Relaxed structures: Cr2WMoN4

Biaxial strain was applied to Cr2WMoN4 in the (001) plane. Positive strain is tensile. Indices refer to the conventional cell of the ordered crystal (Pmm2). The atoms and the rest of the lattice relaxed, so that the only stress is the imposed one.

Cr2WMoN4 (Pmm2), spin-polarized, relaxed in PBEsol (VASP):
{"group": "Pmm2", "cell": {"a": 2.797, "b": 5.422, "c": 4.778}, "sites": [["Cr", "1a", 0, 0, 0.998], ["Cr", "1d", 0.5, 0.5, 0.4906], ["Mo", "1b", 0, 0.5, 0.0035], ["N", "2g", 0, 0.2464, 0.6681], ["N", "2h", 0.5, 0.2497, 0.1681], ["W", "1c", 0.5, 0, 0.5021]]}

Cr2WMoN4 (Pmm2), -1.5% biaxial strain in the (001) plane, spin-polarized, relaxed in PBEsol (VASP):
{"group": "Pmm2", "cell": {"a": 2.755, "b": 5.34, "c": 4.819}, "sites": [["Cr", "1a", 0, 0, 0.9978], ["Cr", "1d", 0.5, 0.5, 0.4917], ["Mo", "1b", 0, 0.5, 0.0035], ["N", "2g", 0, 0.2489, 0.6678], ["N", "2h", 0.5, 0.2485, 0.1682], ["W", "1c", 0.5, 0, 0.5017]]}

Cr2WMoN4 (Pmm2), -0.75% biaxial strain in the (001) plane, spin-polarized, relaxed in PBEsol (VASP):
{"group": "Pmm2", "cell": {"a": 2.776, "b": 5.381, "c": 4.798}, "sites": [["Cr", "1a", 0, 0, 0.998], ["Cr", "1d", 0.5, 0.5, 0.4913], ["Mo", "1b", 0, 0.5, 0.0036], ["N", "2g", 0, 0.2478, 0.6678], ["N", "2h", 0.5, 0.2491, 0.1681], ["W", "1c", 0.5, 0, 0.5019]]}

Cr2WMoN4 (Pmm2), +0.75% biaxial strain in the (001) plane, spin-polarized, relaxed in PBEsol (VASP):
{"group": "Pmm2", "cell": {"a": 2.818, "b": 5.462, "c": 4.761}, "sites": [["Cr", "1a", 0, 0, 0.9978], ["Cr", "1d", 0.5, 0.5, 0.4902], ["Mo", "1b", 0, 0.5, 0.0034], ["N", "2g", 0, 0.2449, 0.6684], ["N", "2h", 0.5, 0.2503, 0.1682], ["W", "1c", 0.5, 0, 0.502]]}

Cr2WMoN4 (Pmm2), +1.5% biaxial strain in the (001) plane, spin-polarized, relaxed in PBEsol (VASP):
{"group": "Pmm2", "cell": {"a": 2.839, "b": 5.503, "c": 4.744}, "sites": [["Cr", "1a", 0, 0, 0.9973], ["Cr", "1d", 0.5, 0.5, 0.4899], ["Mo", "1b", 0, 0.5, 0.0031], ["N", "2g", 0, 0.2434, 0.6688], ["N", "2h", 0.5, 0.251, 0.1684], ["W", "1c", 0.5, 0, 0.5018]]}

Cr2WMoN4 (Pmm2), +1.5% biaxial strain in the (001) plane, other dimensions held, spin-polarized, relaxed in PBEsol (VASP):
{"group": "Pmm2", "cell": {"a": 2.839, "b": 5.503, "c": 4.779}, "sites": [["Cr", "1a", 0, 0, 0.997], ["Cr", "1d", 0.5, 0.5, 0.4891], ["Mo", "1b", 0, 0.5, 0.0028], ["N", "2g", 0, 0.2429, 0.6692], ["N", "2h", 0.5, 0.2512, 0.1688], ["W", "1c", 0.5, 0, 0.5017]]}
